Relaxed structures: InN

The outermost plane of In on both faces of a (110) film of InN was replaced by Al, Ti or Y. The film has 10 atoms in its cell. They relaxed, at the in-plane lattice that an earlier step gave it.

A (110) film of InN, about 8 Å thick, with Ti for the outermost In, spin-polarized, relaxed in PBEsol (VASP):
10
Lattice="3.2882 0 0 0 4.6502 0 0 0 19.5076" pbc="T T F"
N 1.644 0 6.493
Ti 1.644 2.325 6.631
N 0 2.325 7.645
In 0 0 7.935
N 1.644 0 9.754
In 1.644 2.325 9.754
In 0 0 11.573
N 0 2.325 11.863
Ti 1.644 2.325 12.876
N 1.644 0 13.014

A (110) film of InN, about 8 Å thick, with Y for the outermost In, relaxed in PBEsol (VASP):
10
Lattice="3.2882 0 0 0 4.6502 0 0 0 19.5076" pbc="T T F"
N 1.644 0 6.479
Y 1.644 2.325 6.576
In 0 0 8.004
N 0 2.325 8.094
N 1.644 0 9.754
In 1.644 2.325 9.754
N 0 2.325 11.414
In 0 0 11.503
Y 1.644 2.325 12.932
N 1.644 0 13.029
